Relaxed structures: Hf2ZrSe3Te3

The amount of As in Hf2ZrSe3Te3 was varied, by putting it in place of one Te atom (next to 3 Hf) in cells of 27 and 18 atoms. In each cell the atoms and the lattice relaxed.

Hf2ZrSe3Te3 (Cm), relaxed in optB88-vdW (CP2K):
{"group": "Cm", "cell": {"a": 14.958, "b": 3.901, "c": 9.527, "beta": 108.12}, "sites": [["Hf", "2a", 0.0017, 0, 0.9912], ["Hf", "2a", 0.1655, 0.5, 0.3255], ["Se", "2a", 0.0281, 0.5, 0.8161], ["Se", "2a", 0.1869, 0, 0.1446], ["Se", "2a", 0.3144, 0.5, 0.8564], ["Te", "2a", 0.135, 0, 0.5356], ["Te", "2a", 0.3675, 0.5, 0.4636], ["Te", "2a", 0.4634, 0, 0.1927], ["Zr", "2a", 0.3376, 0, 0.6743]]}

As substituting for Te (next to 3 Hf) in Hf2ZrSe3Te3 (Cm), 11.1% As, relaxed in PBE+D3(BJ) (VASP):
27
Lattice="-7.1319 -5.6827 -0.0794 7.1319 -5.6827 0.0794 -2.6344 0 8.7079" pbc="T T T"
Hf -0.017 -7.491 0.007
Hf -0.017 -3.875 0.007
Hf 7.056 -5.683 0.172
Se -4.766 -5.683 1.124
Se 2.394 -7.571 1.19
Se 2.394 -3.794 1.19
Se -0.957 -9.435 1.654
Se -0.955 -5.683 1.706
Se -0.957 -1.931 1.654
Zr 1.461 -9.455 2.841
Zr 1.494 -5.683 2.829
Zr 1.461 -1.911 2.841
Te -3.06 -7.572 3.977
Te -3.06 -3.794 3.977
Te 4.092 -5.683 4.058
Te -6.701 -5.683 4.668
Te 0.382 -7.55 4.75
Te 0.382 -3.815 4.75
Hf -4.15 -9.466 5.859
Hf -4.076 -5.683 5.919
Hf -4.15 -1.9 5.859
Te -1.52 -9.467 6.968
As -1.698 -5.683 7.028
Te -1.52 -1.898 6.968
Se -5.042 -7.598 7.502
Se -5.042 -3.768 7.502
Se 2.093 -5.683 7.573

As substituting for Te (next to 3 Hf) in Hf2ZrSe3Te3 (Cm), 11.1% As, relaxed in optB88-vdW (CP2K):
27
Lattice="-7.4096 -5.809 -0.0123 7.4096 -5.809 0.0123 -2.8219 0 8.9796" pbc="T T T"
Hf 7.339 -5.809 0.106
Se 2.392 -7.74 1.251
Se -5.04 -5.809 1.252
Se 2.392 -3.878 1.251
Se -0.939 -9.651 1.656
Se -0.941 -5.809 1.714
Se -0.939 -1.967 1.656
Zr 1.472 -9.671 2.908
Zr 1.51 -5.809 2.892
Zr 1.472 -1.947 2.908
Te -3.295 -7.738 4.157
Te 4.131 -5.809 4.169
Te -3.295 -3.88 4.157
Te 0.429 -7.725 4.847
Te -6.938 -5.809 4.838
Te 0.429 -3.893 4.847
Hf -4.361 -9.672 6.06
Hf -4.276 -5.809 6.139
Hf -4.361 -1.946 6.06
Te -1.716 -9.676 7.223
Te -1.716 -1.942 7.223
As -1.913 -5.809 7.299
Se -5.228 -7.771 7.719
Se 2.198 -5.809 7.719
Se -5.228 -3.847 7.719
Hf -2.838 -7.648 8.978
Hf -2.838 -3.97 8.978

As substituting for Te (next to 3 Hf) in Hf2ZrSe3Te3 (Cm), 16.7% As, relaxed in PBE+D3(BJ) (VASP):
18
Lattice="-7.1168 -1.8859 -0.0973 0.0009 -7.5468 -0.0016 -2.6061 -3.7713 8.6556" pbc="T T T"
Hf -0.026 -7.474 0.013
Hf -0.024 -3.846 0.016
Se -4.721 -5.681 1.083
Se -4.721 -1.864 1.082
Se -0.94 -1.886 1.622
Se -0.957 -5.662 1.708
Zr -5.645 -3.769 2.682
Zr -5.639 -7.55 2.761
Te -3.022 -7.551 3.942
Te -3.035 -3.764 3.935
Te -6.73 -5.625 4.638
Te -6.694 -9.468 4.662
Hf -4.126 -5.653 5.817
Hf -4.057 -9.435 5.881
Te -8.603 -7.545 6.804
As -8.787 -11.317 6.88
Se -5.029 -11.338 7.463
Se -5.019 -7.523 7.463

As substituting for Te (next to 3 Hf) in Hf2ZrSe3Te3 (Cm), 16.7% As, relaxed in optB88-vdW (CP2K):
18
Lattice="-7.3762 -1.9301 -0.0445 0.0014 -7.7256 -0.0006 -2.7685 -3.8617 8.9186" pbc="T T T"
Hf -0.027 -7.645 0.007
Hf -0.024 -3.946 0.014
Se -4.981 -5.813 1.196
Se -4.981 -1.909 1.193
Se -0.923 -1.93 1.627
Se -0.942 -5.797 1.718
Zr -5.895 -3.856 2.797
Zr -5.878 -7.73 2.878
Te -3.238 -7.73 4.113
Te -3.253 -3.853 4.104
Te -6.898 -9.683 4.811
Te -6.932 -5.766 4.788
Hf -4.306 -5.788 6.011
Hf -4.23 -9.661 6.089
Te -9.035 -7.725 7.108
As -9.239 -11.586 7.201
Se -5.186 -11.611 7.668
Se -5.176 -7.7 7.667
